Relaxed structures: In2PAs

In In2PAs, a fraction x of the In atoms was replaced by Ga. Every composition used one cell of 16 atoms with 8 of these sites, and the atoms and the lattice relaxed.

In2PAs (Pmc21), relaxed in HSE06 (VASP):
{"group": "Pmc2_1", "cell": {"a": 4.235, "b": 7.339, "c": 6.952}, "sites": [["As", "2b", 0.5, 0.1679, 0.8746], ["In", "2a", 0, 0.3393, 0.0059], ["In", "2b", 0.5, 0.173, 0.4944], ["P", "2a", 0, 0.3351, 0.3751]]}

In2PAs (Pmc21), relaxed in PBEsol (VASP):
{"group": "Pmc2_1", "cell": {"a": 4.22, "b": 7.315, "c": 6.934}, "sites": [["As", "2b", 0.5, 0.1676, 0.8744], ["In", "2a", 0, 0.3394, 0.0063], ["In", "2b", 0.5, 0.1735, 0.4942], ["P", "2a", 0, 0.3353, 0.3751]]}

In5Ga3P4As4 (Cm), relaxed in PBEsol (VASP):
{"group": "Cm", "cell": {"a": 13.532, "b": 8.168, "c": 9.823, "beta": 133.51}, "sites": [["As", "2a", 0.1357, 0, 0.1497], ["As", "2a", 0.1469, 0.5, 0.1537], ["As", "2a", 0.2397, 0.5, 0.8457], ["As", "2a", 0.2425, 0, 0.8329], ["Ga", "2a", 0.339, 0.5, 0.171], ["Ga", "2a", 0.4128, 0.5, 0.8275], ["Ga", "2a", 0.4215, 0, 0.8284], ["In", "2a", 0.3371, 0, 0.1682], ["In", "4b", 0.0785, 0.2477, 0.6657], ["In", "4b", 0.165, 0.2502, 0.3375], ["P", "4b", 0.3958, 0.2519, 0.678], ["P", "4b", 0.4732, 0.2608, 0.3302]]}

In5Ga3P4As4 (Cm), relaxed in r2SCAN (VASP):
{"group": "Cm", "cell": {"a": 13.579, "b": 8.195, "c": 9.856, "beta": 133.52}, "sites": [["As", "2a", 0.1358, 0, 0.1498], ["As", "2a", 0.1467, 0.5, 0.1533], ["As", "2a", 0.24, 0.5, 0.8459], ["As", "2a", 0.2425, 0, 0.833], ["Ga", "2a", 0.3384, 0.5, 0.1705], ["Ga", "2a", 0.4132, 0.5, 0.8283], ["Ga", "2a", 0.4211, 0, 0.8288], ["In", "2a", 0.3368, 0, 0.1679], ["In", "4b", 0.0789, 0.2478, 0.666], ["In", "4b", 0.1649, 0.2501, 0.3371], ["P", "4b", 0.396, 0.2519, 0.6782], ["P", "4b", 0.473, 0.261, 0.3299]]}

In3Ga5P4As4 (Cm), relaxed in PBEsol (VASP):
{"group": "Cm", "cell": {"a": 13.286, "b": 8.013, "c": 9.642, "beta": 133.53}, "sites": [["As", "4b", 0.1449, 0.2522, 0.1518], ["As", "4b", 0.2374, 0.2592, 0.8394], ["Ga", "2a", 0.0797, 0.5, 0.6663], ["Ga", "4b", 0.338, 0.2514, 0.1699], ["Ga", "4b", 0.4171, 0.2498, 0.8277], ["In", "2a", 0.078, 0, 0.664], ["In", "2a", 0.1607, 0.5, 0.3376], ["In", "2a", 0.1685, 0, 0.3384], ["P", "2a", 0.3946, 0.5, 0.6769], ["P", "2a", 0.405, 0, 0.6792], ["P", "2a", 0.469, 0, 0.337], ["P", "2a", 0.4698, 0.5, 0.3231]]}

In3Ga5P4As4 (Cm), relaxed in r2SCAN (VASP):
{"group": "Cm", "cell": {"a": 13.327, "b": 8.035, "c": 9.67, "beta": 133.54}, "sites": [["As", "4b", 0.1451, 0.252, 0.1519], ["As", "4b", 0.2374, 0.2591, 0.8392], ["Ga", "2a", 0.08, 0.5, 0.6668], ["Ga", "4b", 0.3373, 0.2513, 0.1691], ["Ga", "4b", 0.4175, 0.25, 0.8286], ["In", "2a", 0.0781, 0, 0.6639], ["In", "2a", 0.1609, 0.5, 0.3374], ["In", "2a", 0.1683, 0, 0.3381], ["P", "2a", 0.3948, 0.5, 0.6772], ["P", "2a", 0.4051, 0, 0.6795], ["P", "2a", 0.4691, 0, 0.3368], ["P", "2a", 0.4693, 0.5, 0.3225]]}

InGa3P2As2 (Cm), relaxed in HSE06 (VASP):
{"group": "Cm", "cell": {"a": 13.19, "b": 7.987, "c": 9.564, "beta": 133.51}, "sites": [["As", "4b", 0.3965, 0.2609, 0.1609], ["As", "4b", 0.4859, 0.2569, 0.839], ["Ga", "2a", 0.3322, 0.5, 0.6639], ["Ga", "2a", 0.4118, 0.5, 0.3366], ["Ga", "4b", 0.0885, 0.2488, 0.1714], ["Ga", "4b", 0.1672, 0.2517, 0.8285], ["In", "2a", 0.3234, 0, 0.6616], ["In", "2a", 0.4191, 0, 0.339], ["P", "2a", 0.1329, 0, 0.6636], ["P", "2a", 0.1571, 0.5, 0.6788], ["P", "2a", 0.22, 0, 0.3228], ["P", "2a", 0.2275, 0.5, 0.3343]]}

InGa3P2As2 (Cm), relaxed in PBEsol (VASP):
{"group": "Cm", "cell": {"a": 13.152, "b": 7.955, "c": 9.533, "beta": 133.52}, "sites": [["As", "4b", 0.3964, 0.2615, 0.1604], ["As", "4b", 0.4863, 0.257, 0.8394], ["Ga", "2a", 0.3321, 0.5, 0.6637], ["Ga", "2a", 0.4113, 0.5, 0.3367], ["Ga", "4b", 0.089, 0.249, 0.1721], ["Ga", "4b", 0.1671, 0.2519, 0.8277], ["In", "2a", 0.3228, 0, 0.6616], ["In", "2a", 0.4191, 0, 0.3392], ["P", "2a", 0.132, 0, 0.6631], ["P", "2a", 0.1576, 0.5, 0.6789], ["P", "2a", 0.22, 0, 0.3229], ["P", "2a", 0.2275, 0.5, 0.3347]]}

InGa3P2As2 (Cm), relaxed in r2SCAN (VASP):
{"group": "Cm", "cell": {"a": 13.19, "b": 7.976, "c": 9.557, "beta": 133.54}, "sites": [["As", "4b", 0.3966, 0.2613, 0.1606], ["As", "4b", 0.4863, 0.2571, 0.8393], ["Ga", "2a", 0.3323, 0.5, 0.6641], ["Ga", "2a", 0.4114, 0.5, 0.3364], ["Ga", "4b", 0.0884, 0.2487, 0.1713], ["Ga", "4b", 0.1673, 0.2518, 0.8285], ["In", "2a", 0.3231, 0, 0.6617], ["In", "2a", 0.419, 0, 0.3391], ["P", "2a", 0.1324, 0, 0.6633], ["P", "2a", 0.1576, 0.5, 0.6792], ["P", "2a", 0.2196, 0, 0.3224], ["P", "2a", 0.2274, 0.5, 0.3344]]}
